Relaxed structures: Cu3Sn

In Cu3Sn, one Cu atom in 18 was replaced by Mn or Ni. All runs used one cell of 24 atoms, in which the atoms and the lattice relaxed.

Cu3Sn (P63/mmc), relaxed in HISS:
{"group": "P6_3/mmc", "cell": {"a": 5.533, "c": 4.314}, "sites": [["Cu", "6h", 0.1578, 0.3157, 0.25], ["Sn", "2d", "1/3", "2/3", 0.75]]}

Mn substituting for Cu in Cu3Sn (P63/mmc), 1 in 18, spin-polarized, relaxed in r2SCAN:
24
Lattice="2.7707 4.7967 -4.2785 2.7707 -4.7967 -4.2785 -5.5411 0 -4.2783" pbc="T T T"
Cu 1.319 -0.758 -9.646
Cu -1.275 -0.719 -9.643
Cu 0.016 1.48 -9.622
Cu -1.437 -4.025 -7.482
Sn -2.805 -1.592 -7.497
Sn 2.805 -1.592 -7.477
Mn 0 -1.545 -7.487
Cu -1.294 0.744 -7.488
Cu 1.295 0.744 -7.487
Cu 4.284 0.742 -7.482
Sn 0 3.194 -7.487
Cu -2.752 3.335 -7.498
Cu -0.016 1.48 -5.352
Sn -2.791 1.576 -5.411
Cu 2.771 -3.321 -5.348
Sn 0.02 -3.221 -5.285
Cu -1.319 -0.758 -5.328
Cu -4.256 -0.749 -5.346
Cu 1.275 -0.719 -5.331
Sn 2.771 1.605 -5.348
Cu 1.486 4.048 -5.35
Cu -0.018 -1.462 -3.198
Cu 1.258 0.742 -3.214
Cu -1.334 0.772 -3.214

Mn substituting for Cu in Cu3Sn (P63/mmc), 1 in 18, spin-polarized, relaxed in PBEsol:
24
Lattice="2.7457 4.7598 -4.2596 2.7457 -4.7598 -4.2596 -5.4895 0 -4.2584" pbc="T T T"
Cu -1.253 -0.706 -9.596
Cu 1.303 -0.75 -9.596
Cu 0.012 1.489 -9.58
Sn -2.744 -1.582 -7.475
Mn 0.001 -1.576 -7.454
Cu 1.275 0.729 -7.464
Cu 4.214 0.748 -7.454
Sn 0.001 3.175 -7.454
Cu -2.739 3.303 -7.464
Cu -1.441 -4.003 -7.446
Sn 2.746 -1.582 -7.432
Cu -1.273 0.729 -7.443
Sn -2.761 1.578 -5.36
Cu 2.746 -3.306 -5.324
Sn 0.017 -3.182 -5.287
Cu -4.203 -0.75 -5.328
Cu -1.301 -0.75 -5.311
Cu 1.255 -0.706 -5.311
Cu -0.01 1.489 -5.327
Sn 2.746 1.594 -5.324
Cu 1.46 4.009 -5.32
Cu -0.004 -1.457 -3.183
Cu 1.278 0.748 -3.195
Cu -1.303 0.757 -3.202

Mn substituting for Cu in Cu3Sn (P63/mmc), 1 in 18, spin-polarized, relaxed in HSE06:
24
Lattice="2.8011 4.8313 -4.3346 2.8011 -4.8313 -4.3346 -5.5992 0 -4.3327" pbc="T T T"
Cu 1.352 -0.779 -9.777
Cu -1.318 -0.741 -9.769
Cu 0.02 1.495 -9.742
Cu -1.44 -4.047 -7.579
Sn -2.853 -1.604 -7.581
Sn 2.857 -1.604 -7.588
Mn 0.002 -1.522 -7.585
Cu -1.339 0.775 -7.589
Cu 1.342 0.775 -7.58
Cu 4.322 0.75 -7.58
Sn 0.002 3.217 -7.585
Cu -2.779 3.33 -7.591
Sn -2.824 1.577 -5.481
Sn 0.026 -3.254 -5.354
Cu 2.801 -3.309 -5.418
Cu -4.296 -0.759 -5.408
Cu -1.348 -0.779 -5.392
Cu 1.322 -0.741 -5.4
Cu -0.016 1.495 -5.427
Sn 2.801 1.616 -5.418
Cu 1.498 4.072 -5.426
Cu -1.358 0.784 -3.255
Cu 1.281 0.75 -3.257
Cu -0.019 -1.501 -3.244

Mn substituting for Cu in Cu3Sn (P63/mmc), 1 in 18, spin-polarized, relaxed in HISS:
24
Lattice="2.7925 4.8135 -4.3309 2.7925 -4.8135 -4.3309 -5.5822 0 -4.3292" pbc="T T T"
Cu 1.358 -0.782 -9.773
Cu -1.332 -0.744 -9.763
Cu 0.019 1.489 -9.73
Cu -1.433 -4.032 -7.574
Sn -2.853 -1.601 -7.569
Sn 2.856 -1.601 -7.587
Mn 0.002 -1.5 -7.578
Cu 4.3 0.749 -7.574
Cu -1.355 0.787 -7.584
Cu 1.358 0.787 -7.572
Sn 0.002 3.205 -7.578
Cu -2.771 3.308 -7.582
Sn -2.817 1.568 -5.474
Cu 2.793 -3.284 -5.414
Sn 0.028 -3.245 -5.351
Cu -4.279 -0.76 -5.402
Cu -1.355 -0.782 -5.384
Cu 1.336 -0.744 -5.393
Cu -0.016 1.489 -5.426
Sn 2.793 1.612 -5.414
Cu 1.49 4.054 -5.423
Cu 1.285 0.749 -3.253
Cu -1.356 0.782 -3.252
Cu -0.018 -1.506 -3.243

Ni substituting for Cu in Cu3Sn (P63/mmc), 1 in 18, relaxed in r2SCAN:
24
Lattice="2.744 4.772 -4.262 2.744 -4.772 -4.262 -5.4887 0 -4.2625" pbc="T T T"
Cu -1.278 -0.727 -9.598
Cu 1.27 -0.728 -9.59
Cu -0.013 1.496 -9.588
Cu -1.486 -4.038 -7.457
Sn -2.692 -1.595 -7.47
Ni 0 -1.59 -7.459
Cu 1.261 0.723 -7.471
Cu 4.172 0.758 -7.47
Sn 0 3.189 -7.459
Cu -2.765 3.296 -7.464
Sn 2.691 -1.595 -7.448
Cu -1.262 0.723 -7.447
Sn -0.006 -3.157 -5.358
Cu 2.744 -3.308 -5.328
Cu -4.192 -0.745 -5.335
Cu -1.271 -0.728 -5.328
Cu 1.278 -0.727 -5.32
Cu 0.012 1.496 -5.329
Sn -2.739 1.615 -5.298
Sn 2.744 1.599 -5.328
Cu 1.447 4.027 -5.321
Cu 0.021 -1.476 -3.192
Cu -1.259 0.734 -3.199
Cu 1.316 0.758 -3.186

Ni substituting for Cu in Cu3Sn (P63/mmc), 1 in 18, relaxed in PBEsol:
24
Lattice="2.7311 4.747 -4.2414 2.7311 -4.747 -4.2414 -5.4621 0 -4.2412" pbc="T T T"
Cu -1.275 -0.726 -9.55
Cu 1.267 -0.726 -9.542
Cu -0.012 1.489 -9.542
Cu -1.475 -4.015 -7.42
Sn -2.681 -1.586 -7.432
Ni 0 -1.576 -7.422
Sn 2.682 -1.586 -7.412
Cu -1.259 0.723 -7.411
Cu 1.259 0.723 -7.434
Cu 4.152 0.754 -7.433
Sn 0 3.172 -7.422
Cu -2.75 3.275 -7.426
Cu 2.731 -3.287 -5.302
Sn -0.005 -3.142 -5.33
Cu -4.171 -0.743 -5.308
Cu -1.267 -0.726 -5.302
Cu 1.275 -0.726 -5.295
Cu 0.012 1.489 -5.303
Sn -2.726 1.605 -5.273
Sn 2.731 1.59 -5.302
Cu 1.44 4.004 -5.295
Cu 0.02 -1.472 -3.177
Cu -1.256 0.732 -3.183
Cu 1.31 0.754 -3.17

Ni substituting for Cu in Cu3Sn (P63/mmc), 1 in 18, relaxed in HSE06:
24
Lattice="2.7535 4.8056 -4.3261 2.7535 -4.8056 -4.3261 -5.51 0 -4.328" pbc="T T T"
Cu -1.302 -0.738 -9.748
Cu 1.287 -0.736 -9.735
Cu -0.015 1.525 -9.737
Cu -1.485 -4.072 -7.572
Sn -2.682 -1.609 -7.583
Ni -0.002 -1.633 -7.572
Sn 2.678 -1.609 -7.56
Cu -1.283 0.743 -7.559
Cu 1.28 0.743 -7.585
Cu 4.162 0.777 -7.587
Sn -0.002 3.208 -7.572
Cu -2.785 3.294 -7.578
Sn -0.01 -3.17 -5.457
Cu 2.753 -3.309 -5.408
Cu -4.19 -0.758 -5.419
Cu -1.291 -0.736 -5.409
Cu 1.298 -0.738 -5.395
Cu 0.011 1.525 -5.407
Sn -2.747 1.636 -5.36
Sn 2.753 1.61 -5.408
Cu 1.433 4.047 -5.398
Cu 0.028 -1.511 -3.24
Cu -1.272 0.734 -3.245
Cu 1.344 0.777 -3.229

Ni substituting for Cu in Cu3Sn (P63/mmc), 1 in 18, relaxed in HISS:
24
Lattice="2.7392 4.7854 -4.3219 2.7392 -4.7854 -4.3219 -5.4827 0 -4.3246" pbc="T T T"
Cu -1.302 -0.738 -9.741
Cu 1.286 -0.735 -9.726
Cu -0.015 1.528 -9.729
Cu -1.474 -4.056 -7.566
Sn -2.663 -1.603 -7.577
Ni -0.002 -1.638 -7.565
Sn 2.658 -1.603 -7.553
Cu -1.284 0.746 -7.552
Cu 1.279 0.746 -7.578
Cu 4.134 0.778 -7.58
Sn -0.002 3.194 -7.565
Cu -2.774 3.27 -7.572
Sn -0.01 -3.154 -5.456
Cu 2.739 -3.285 -5.403
Cu -4.163 -0.758 -5.416
Cu -1.291 -0.735 -5.404
Cu 1.297 -0.738 -5.389
Cu 0.01 1.528 -5.401
Sn -2.734 1.632 -5.352
Sn 2.739 1.603 -5.403
Cu 1.419 4.027 -5.392
Cu 0.03 -1.515 -3.236
Cu -1.271 0.729 -3.242
Cu 1.344 0.778 -3.225
